Relaxed structures: ZrPdGe

In ZrPdGe, one Zr atom in 8 was replaced by Sc, Nb or Hf. All runs used one cell of 24 atoms, in which the atoms and the lattice relaxed.

Sc substituting for Zr in ZrPdGe (F-43m), 1 in 8, relaxed in r2SCAN:
{"group": "F-43m", "cell": {"a": 12.269}, "sites": [["Ge", "4c", 0.25, 0.25, 0.25], ["Ge", "4d", 0.25, 0.25, 0.75], ["Ge", "24f", 0, 0, 0.2495], ["Pd", "16e", 0.1249, 0.1249, 0.6249], ["Pd", "16e", 0.1255, 0.1255, 0.1255], ["Sc", "4a", 0, 0, 0], ["Zr", "4b", 0, 0, 0.5], ["Zr", "24g", 0, 0.25, 0.25]]}

Sc substituting for Zr in ZrPdGe (F-43m), 1 in 8, relaxed in PBEsol:
{"group": "F-43m", "cell": {"a": 12.186}, "sites": [["Ge", "4c", 0.25, 0.25, 0.25], ["Ge", "4d", 0.25, 0.25, 0.75], ["Ge", "24f", 0, 0, 0.2496], ["Pd", "16e", 0.1249, 0.1249, 0.6249], ["Pd", "16e", 0.1253, 0.1253, 0.1253], ["Sc", "4a", 0, 0, 0], ["Zr", "4b", 0, 0, 0.5], ["Zr", "24g", 0, 0.25, 0.25]]}

Nb substituting for Zr in ZrPdGe (F-43m), 1 in 8, relaxed in r2SCAN:
{"group": "F-43m", "cell": {"a": 12.233}, "sites": [["Ge", "4c", 0.25, 0.25, 0.25], ["Ge", "4d", 0.25, 0.25, 0.75], ["Ge", "24f", 0, 0, 0.2492], ["Nb", "4a", 0, 0, 0], ["Pd", "16e", 0.1226, 0.1226, 0.1226], ["Pd", "16e", 0.1249, 0.1249, 0.6249], ["Zr", "4b", 0, 0, 0.5], ["Zr", "24g", 0.0001, 0.25, 0.75]]}

Nb substituting for Zr in ZrPdGe (F-43m), 1 in 8, relaxed in PBEsol:
{"group": "F-43m", "cell": {"a": 12.152}, "sites": [["Ge", "4c", 0.25, 0.25, 0.25], ["Ge", "4d", 0.25, 0.25, 0.75], ["Ge", "24f", 0, 0, 0.2492], ["Nb", "4a", 0, 0, 0], ["Pd", "16e", 0.1227, 0.1227, 0.1227], ["Pd", "16e", 0.1249, 0.1249, 0.6249], ["Zr", "4b", 0, 0, 0.5], ["Zr", "24g", 0, 0.25, 0.75]]}

Hf substituting for Zr in ZrPdGe (F-43m), 1 in 8, relaxed in r2SCAN:
{"group": "F-43m", "cell": {"a": 12.258}, "sites": [["Ge", "4c", 0.25, 0.25, 0.25], ["Ge", "4d", 0.25, 0.25, 0.75], ["Ge", "24f", 0, 0, 0.2495], ["Hf", "4a", 0, 0, 0], ["Pd", "16e", 0.1245, 0.1245, 0.1245], ["Pd", "16e", 0.125, 0.125, 0.625], ["Zr", "4b", 0, 0, 0.5], ["Zr", "24g", 0, 0.25, 0.25]]}

Hf substituting for Zr in ZrPdGe (F-43m), 1 in 8, relaxed in PBEsol:
{"group": "F-43m", "cell": {"a": 12.178}, "sites": [["Ge", "4c", 0.25, 0.25, 0.25], ["Ge", "4d", 0.25, 0.25, 0.75], ["Ge", "24f", 0, 0, 0.2497], ["Hf", "4a", 0, 0, 0], ["Pd", "16e", 0.1246, 0.1246, 0.1246], ["Pd", "16e", 0.125, 0.125, 0.625], ["Zr", "4b", 0, 0, 0.5], ["Zr", "24g", 0, 0.25, 0.25]]}
